Relaxed structures: Ti2MoAu

In Ti2MoAu, every Ti atom was replaced by Zr, Nb or Hf. Each began in the structure of Ti2MoAu, and the atoms and the lattice relaxed within its symmetry.

Ti2MoAu (Fm-3m), relaxed in PBEsol+SOC (VASP):
{"group": "Fm-3m", "cell": {"a": 6.295}, "sites": [["Au", "4b", 0, 0, 0.5], ["Mo", "4a", 0, 0, 0], ["Ti", "8c", 0.25, 0.25, 0.25]]}

Ti2MoAu (Fm-3m), relaxed in r2SCAN-L (VASP):
{"group": "Fm-3m", "cell": {"a": 6.375}, "sites": [["Au", "4b", 0, 0, 0.5], ["Mo", "4a", 0, 0, 0], ["Ti", "8c", 0.25, 0.25, 0.25]]}

Ti2MoAu (Fm-3m), relaxed in MS2 (GPAW):
{"group": "Fm-3m", "cell": {"a": 6.335}, "sites": [["Au", "4b", 0, 0, 0.5], ["Mo", "4a", 0, 0, 0], ["Ti", "8c", 0.25, 0.25, 0.25]]}

Ti2MoAu (Fm-3m), relaxed in HSE06 (our DFT code):
{"group": "Fm-3m", "cell": {"a": 6.332}, "sites": [["Au", "4b", 0, 0, 0.5], ["Mo", "4a", 0, 0, 0], ["Ti", "8c", 0.25, 0.25, 0.25]]}

Zr2MoAu (Fm-3m), relaxed in PBEsol (our DFT code):
{"group": "Fm-3m", "cell": {"a": 6.668}, "sites": [["Au", "4b", 0, 0, 0.5], ["Mo", "4a", 0, 0, 0], ["Zr", "8c", 0.25, 0.25, 0.25]]}

Zr2MoAu (Fm-3m), relaxed in PBEsol+SOC (VASP):
{"group": "Fm-3m", "cell": {"a": 6.663}, "sites": [["Au", "4b", 0, 0, 0.5], ["Mo", "4a", 0, 0, 0], ["Zr", "8c", 0.25, 0.25, 0.25]]}

Zr2MoAu (Fm-3m), relaxed in r2SCAN-L (VASP):
{"group": "Fm-3m", "cell": {"a": 6.756}, "sites": [["Au", "4b", 0, 0, 0.5], ["Mo", "4a", 0, 0, 0], ["Zr", "8c", 0.25, 0.25, 0.25]]}

Zr2MoAu (Fm-3m), relaxed in MS2 (GPAW):
{"group": "Fm-3m", "cell": {"a": 6.702}, "sites": [["Au", "4b", 0, 0, 0.5], ["Mo", "4a", 0, 0, 0], ["Zr", "8c", 0.25, 0.25, 0.25]]}

Zr2MoAu (Fm-3m), relaxed in HSE06 (our DFT code):
{"group": "Fm-3m", "cell": {"a": 6.716}, "sites": [["Au", "4b", 0, 0, 0.5], ["Mo", "4a", 0, 0, 0], ["Zr", "8c", 0.25, 0.25, 0.25]]}

Nb2MoAu (Fm-3m), unstable to distortion according to a learned potential, relaxed in PBEsol (our DFT code):
{"group": "Fm-3m", "cell": {"a": 6.466}, "sites": [["Au", "4b", 0, 0, 0.5], ["Mo", "4a", 0, 0, 0], ["Nb", "8c", 0.25, 0.25, 0.25]]}

Nb2MoAu (Fm-3m), unstable to distortion according to a learned potential, relaxed in PBEsol+SOC (VASP):
{"group": "Fm-3m", "cell": {"a": 6.476}, "sites": [["Au", "4b", 0, 0, 0.5], ["Mo", "4a", 0, 0, 0], ["Nb", "8c", 0.25, 0.25, 0.25]]}

Nb2MoAu (Fm-3m), unstable to distortion according to a learned potential, relaxed in r2SCAN-L (VASP):
{"group": "Fm-3m", "cell": {"a": 6.54}, "sites": [["Au", "4b", 0, 0, 0.5], ["Mo", "4a", 0, 0, 0], ["Nb", "8c", 0.25, 0.25, 0.25]]}

Nb2MoAu (Fm-3m), unstable to distortion according to a learned potential, relaxed in MS2 (GPAW):
{"group": "Fm-3m", "cell": {"a": 6.488}, "sites": [["Au", "4b", 0, 0, 0.5], ["Mo", "4a", 0, 0, 0], ["Nb", "8c", 0.25, 0.25, 0.25]]}

Nb2MoAu (Fm-3m), unstable to distortion according to a learned potential, relaxed in HSE06 (our DFT code):
{"group": "Fm-3m", "cell": {"a": 6.492}, "sites": [["Au", "4b", 0, 0, 0.5], ["Mo", "4a", 0, 0, 0], ["Nb", "8c", 0.25, 0.25, 0.25]]}

Hf2MoAu (Fm-3m), relaxed in PBEsol (our DFT code):
{"group": "Fm-3m", "cell": {"a": 6.618}, "sites": [["Au", "4b", 0, 0, 0.5], ["Hf", "8c", 0.25, 0.25, 0.25], ["Mo", "4a", 0, 0, 0]]}

Hf2MoAu (Fm-3m), relaxed in PBEsol+SOC (VASP):
{"group": "Fm-3m", "cell": {"a": 6.601}, "sites": [["Au", "4b", 0, 0, 0.5], ["Hf", "8c", 0.25, 0.25, 0.25], ["Mo", "4a", 0, 0, 0]]}

Hf2MoAu (Fm-3m), relaxed in r2SCAN-L (VASP):
{"group": "Fm-3m", "cell": {"a": 6.685}, "sites": [["Au", "4b", 0, 0, 0.5], ["Hf", "8c", 0.25, 0.25, 0.25], ["Mo", "4a", 0, 0, 0]]}

Hf2MoAu (Fm-3m), relaxed in MS2 (GPAW):
{"group": "Fm-3m", "cell": {"a": 6.628}, "sites": [["Au", "4b", 0, 0, 0.5], ["Hf", "8c", 0.25, 0.25, 0.25], ["Mo", "4a", 0, 0, 0]]}

Hf2MoAu (Fm-3m), relaxed in HSE06 (our DFT code):
{"group": "Fm-3m", "cell": {"a": 6.678}, "sites": [["Au", "4b", 0, 0, 0.5], ["Hf", "8c", 0.25, 0.25, 0.25], ["Mo", "4a", 0, 0, 0]]}

Hf2MoAu (Fm-3m), relaxed in LDA (SIESTA):
{"group": "Fm-3m", "cell": {"a": 6.552}, "sites": [["Au", "4b", 0, 0, 0.5], ["Hf", "8c", 0.25, 0.25, 0.25], ["Mo", "4a", 0, 0, 0]]}

Zr2MoAu (Fm-3m), held on the lattice of Ti2MoAu, relaxed in r2SCAN (our DFT code):
{"group": "Fm-3m", "cell": {"a": 6.349}, "sites": [["Au", "4b", 0, 0, 0.5], ["Mo", "4a", 0, 0, 0], ["Zr", "8c", 0.25, 0.25, 0.25]]}

Zr2MoAu (Fm-3m), held on the lattice of Ti2MoAu, relaxed in PBEsol (our DFT code):
{"group": "Fm-3m", "cell": {"a": 6.301}, "sites": [["Au", "4b", 0, 0, 0.5], ["Mo", "4a", 0, 0, 0], ["Zr", "8c", 0.25, 0.25, 0.25]]}

Zr2MoAu (Fm-3m), held on the lattice of Ti2MoAu, relaxed in PBEsol+SOC (VASP):
{"group": "Fm-3m", "cell": {"a": 6.295}, "sites": [["Au", "4b", 0, 0, 0.5], ["Mo", "4a", 0, 0, 0], ["Zr", "8c", 0.25, 0.25, 0.25]]}

Zr2MoAu (Fm-3m), held on the lattice of Ti2MoAu, relaxed in r2SCAN-L (VASP):
{"group": "Fm-3m", "cell": {"a": 6.375}, "sites": [["Au", "4b", 0, 0, 0.5], ["Mo", "4a", 0, 0, 0], ["Zr", "8c", 0.25, 0.25, 0.25]]}

Zr2MoAu (Fm-3m), held on the lattice of Ti2MoAu, relaxed in MS2 (GPAW):
{"group": "Fm-3m", "cell": {"a": 6.335}, "sites": [["Au", "4b", 0, 0, 0.5], ["Mo", "4a", 0, 0, 0], ["Zr", "8c", 0.25, 0.25, 0.25]]}

Zr2MoAu (Fm-3m), held on the lattice of Ti2MoAu, relaxed in HSE06 (our DFT code):
{"group": "Fm-3m", "cell": {"a": 6.332}, "sites": [["Au", "4b", 0, 0, 0.5], ["Mo", "4a", 0, 0, 0], ["Zr", "8c", 0.25, 0.25, 0.25]]}
